Relaxed structures: NbW3S4Se4

A uniaxial stress strained NbW3S4Se4 along [010]. Positive strain is tensile. Indices refer to the conventional cell of the ordered crystal (Pm). The atoms and the rest of the lattice relaxed, so that the only stress is the imposed one.

NbW3S4Se4 (Pm), relaxed in r2SCAN+D3(BJ) (VASP):
{"group": "Pm", "cell": {"a": 5.663, "b": 3.276, "c": 12.659, "beta": 90.24}, "sites": [["Nb", "1a", 0.6583, 0, 0.2499], ["S", "1a", 0.3132, 0, 0.1324], ["S", "1a", 0.6819, 0, 0.8682], ["S", "1b", 0.1797, 0.5, 0.6318], ["S", "1b", 0.8239, 0.5, 0.3714], ["Se", "1a", 0.3151, 0, 0.384], ["Se", "1a", 0.6813, 0, 0.6158], ["Se", "1b", 0.1837, 0.5, 0.8843], ["Se", "1b", 0.8204, 0.5, 0.1121], ["W", "1a", 0.348, 0, 0.7499], ["W", "1b", 0.1464, 0.5, 0.2502], ["W", "1b", 0.8482, 0.5, 0.75]]}

NbW3S4Se4 (Pm), -1.5% uniaxial strain along [010], relaxed in r2SCAN+D3(BJ) (VASP):
{"group": "Pm", "cell": {"a": 5.682, "b": 3.227, "c": 12.685, "beta": 90.24}, "sites": [["Nb", "1a", 0.6599, 0, 0.2499], ["S", "1a", 0.3161, 0, 0.1321], ["S", "1a", 0.6791, 0, 0.8685], ["S", "1b", 0.1769, 0.5, 0.6314], ["S", "1b", 0.8268, 0.5, 0.372], ["Se", "1a", 0.3181, 0, 0.3842], ["Se", "1a", 0.6785, 0, 0.6156], ["Se", "1b", 0.1809, 0.5, 0.8844], ["Se", "1b", 0.8231, 0.5, 0.1119], ["W", "1a", 0.3463, 0, 0.7499], ["W", "1b", 0.1478, 0.5, 0.2503], ["W", "1b", 0.8464, 0.5, 0.75]]}

NbW3S4Se4 (Pm), -1.5% uniaxial strain along [010], relaxed in PBE+D3(BJ) (VASP):
{"group": "Pm", "cell": {"a": 5.642, "b": 3.206, "c": 12.41, "beta": 90.19}, "sites": [["Nb", "1a", 0.6578, 0, 0.2501], ["S", "1a", 0.3164, 0, 0.1276], ["S", "1a", 0.679, 0, 0.8724], ["S", "1b", 0.1772, 0.5, 0.6274], ["S", "1b", 0.8263, 0.5, 0.3758], ["Se", "1a", 0.3179, 0, 0.3889], ["Se", "1a", 0.6793, 0, 0.6109], ["Se", "1b", 0.1811, 0.5, 0.8891], ["Se", "1b", 0.8226, 0.5, 0.1077], ["W", "1a", 0.3467, 0, 0.7498], ["W", "1b", 0.149, 0.5, 0.25], ["W", "1b", 0.8467, 0.5, 0.7501]]}

NbW3S4Se4 (Pm), -0.75% uniaxial strain along [010], relaxed in r2SCAN+D3(BJ) (VASP):
{"group": "Pm", "cell": {"a": 5.673, "b": 3.251, "c": 12.671, "beta": 90.24}, "sites": [["Nb", "1a", 0.6592, 0, 0.2499], ["S", "1a", 0.3147, 0, 0.1322], ["S", "1a", 0.6804, 0, 0.8683], ["S", "1b", 0.1782, 0.5, 0.6315], ["S", "1b", 0.8254, 0.5, 0.3717], ["Se", "1a", 0.3167, 0, 0.3841], ["Se", "1a", 0.6798, 0, 0.6156], ["Se", "1b", 0.1822, 0.5, 0.8843], ["Se", "1b", 0.8219, 0.5, 0.112], ["W", "1a", 0.3471, 0, 0.7499], ["W", "1b", 0.1472, 0.5, 0.2503], ["W", "1b", 0.8472, 0.5, 0.75]]}

NbW3S4Se4 (Pm), -0.75% uniaxial strain along [010], relaxed in PBE+D3(BJ) (VASP):
{"group": "Pm", "cell": {"a": 5.634, "b": 3.23, "c": 12.397, "beta": 90.19}, "sites": [["Nb", "1a", 0.6573, 0, 0.2501], ["S", "1a", 0.315, 0, 0.1278], ["S", "1a", 0.6804, 0, 0.8723], ["S", "1b", 0.1785, 0.5, 0.6276], ["S", "1b", 0.8249, 0.5, 0.3755], ["Se", "1a", 0.3165, 0, 0.3888], ["Se", "1a", 0.6806, 0, 0.6111], ["Se", "1b", 0.1824, 0.5, 0.889], ["Se", "1b", 0.8213, 0.5, 0.1079], ["W", "1a", 0.3474, 0, 0.7498], ["W", "1b", 0.1483, 0.5, 0.2501], ["W", "1b", 0.8474, 0.5, 0.7501]]}

NbW3S4Se4 (Pm), +0.75% uniaxial strain along [010], relaxed in r2SCAN+D3(BJ) (VASP):
{"group": "Pm", "cell": {"a": 5.654, "b": 3.3, "c": 12.645, "beta": 90.24}, "sites": [["Nb", "1a", 0.6571, 0, 0.2499], ["S", "1a", 0.3113, 0, 0.1325], ["S", "1a", 0.6838, 0, 0.868], ["S", "1b", 0.1815, 0.5, 0.6319], ["S", "1b", 0.822, 0.5, 0.3712], ["Se", "1a", 0.3132, 0, 0.3839], ["Se", "1a", 0.6831, 0, 0.6159], ["Se", "1b", 0.1855, 0.5, 0.8842], ["Se", "1b", 0.8186, 0.5, 0.1122], ["W", "1a", 0.3493, 0, 0.75], ["W", "1b", 0.1452, 0.5, 0.2502], ["W", "1b", 0.8494, 0.5, 0.75]]}

NbW3S4Se4 (Pm), +0.75% uniaxial strain along [010], relaxed in PBE+D3(BJ) (VASP):
{"group": "Pm", "cell": {"a": 5.616, "b": 3.279, "c": 12.373, "beta": 90.21}, "sites": [["Nb", "1a", 0.6566, 0, 0.25], ["S", "1a", 0.3127, 0, 0.1283], ["S", "1a", 0.6827, 0, 0.8719], ["S", "1b", 0.1807, 0.5, 0.6281], ["S", "1b", 0.8226, 0.5, 0.375], ["Se", "1a", 0.3141, 0, 0.3885], ["Se", "1a", 0.6827, 0, 0.6113], ["Se", "1b", 0.1847, 0.5, 0.8888], ["Se", "1b", 0.8189, 0.5, 0.1081], ["W", "1a", 0.3484, 0, 0.7499], ["W", "1b", 0.1472, 0.5, 0.2501], ["W", "1b", 0.8485, 0.5, 0.7501]]}

NbW3S4Se4 (Pm), +1.5% uniaxial strain along [010], relaxed in r2SCAN+D3(BJ) (VASP):
{"group": "Pm", "cell": {"a": 5.644, "b": 3.325, "c": 12.63, "beta": 90.25}, "sites": [["Nb", "1a", 0.6561, 0, 0.2499], ["S", "1a", 0.3095, 0, 0.1327], ["S", "1a", 0.6855, 0, 0.8678], ["S", "1b", 0.1833, 0.5, 0.6321], ["S", "1b", 0.8202, 0.5, 0.3709], ["Se", "1a", 0.3113, 0, 0.3839], ["Se", "1a", 0.6848, 0, 0.6159], ["Se", "1b", 0.1873, 0.5, 0.8841], ["Se", "1b", 0.8168, 0.5, 0.1123], ["W", "1a", 0.3505, 0, 0.75], ["W", "1b", 0.144, 0.5, 0.2503], ["W", "1b", 0.8506, 0.5, 0.75]]}

NbW3S4Se4 (Pm), +1.5% uniaxial strain along [010], relaxed in PBE+D3(BJ) (VASP):
{"group": "Pm", "cell": {"a": 5.607, "b": 3.304, "c": 12.362, "beta": 90.21}, "sites": [["Nb", "1a", 0.6564, 0, 0.25], ["S", "1a", 0.3115, 0, 0.1285], ["S", "1a", 0.6838, 0, 0.8717], ["S", "1b", 0.1818, 0.5, 0.6283], ["S", "1b", 0.8216, 0.5, 0.3748], ["Se", "1a", 0.313, 0, 0.3883], ["Se", "1a", 0.6837, 0, 0.6115], ["Se", "1b", 0.1858, 0.5, 0.8887], ["Se", "1b", 0.8178, 0.5, 0.1082], ["W", "1a", 0.3489, 0, 0.7499], ["W", "1b", 0.1467, 0.5, 0.25], ["W", "1b", 0.849, 0.5, 0.7501]]}

NbW3S4Se4 (Pm), +1.5% uniaxial strain along [010], other dimensions held, relaxed in r2SCAN+D3(BJ) (VASP):
{"group": "Pm", "cell": {"a": 5.662, "b": 3.325, "c": 12.655, "beta": 90.24}, "sites": [["Nb", "1a", 0.6552, 0, 0.2499], ["S", "1a", 0.3089, 0, 0.1332], ["S", "1a", 0.6861, 0, 0.8674], ["S", "1b", 0.1839, 0.5, 0.6324], ["S", "1b", 0.8196, 0.5, 0.3705], ["Se", "1a", 0.3107, 0, 0.3836], ["Se", "1a", 0.6854, 0, 0.6163], ["Se", "1b", 0.1878, 0.5, 0.8837], ["Se", "1b", 0.8165, 0.5, 0.1127], ["W", "1a", 0.3513, 0, 0.75], ["W", "1b", 0.1433, 0.5, 0.2503], ["W", "1b", 0.8514, 0.5, 0.75]]}

NbW3S4Se4 (Pm), +1.5% uniaxial strain along [010], other dimensions held, relaxed in PBE+D3(BJ) (VASP):
{"group": "Pm", "cell": {"a": 5.626, "b": 3.304, "c": 12.385, "beta": 90.2}, "sites": [["Nb", "1a", 0.6564, 0, 0.25], ["S", "1a", 0.3118, 0, 0.1289], ["S", "1a", 0.6835, 0, 0.8713], ["S", "1b", 0.1816, 0.5, 0.6286], ["S", "1b", 0.8219, 0.5, 0.3744], ["Se", "1a", 0.3131, 0, 0.388], ["Se", "1a", 0.6835, 0, 0.6118], ["Se", "1b", 0.1854, 0.5, 0.8883], ["Se", "1b", 0.8183, 0.5, 0.1086], ["W", "1a", 0.3488, 0, 0.7499], ["W", "1b", 0.1468, 0.5, 0.2501], ["W", "1b", 0.8489, 0.5, 0.7501]]}
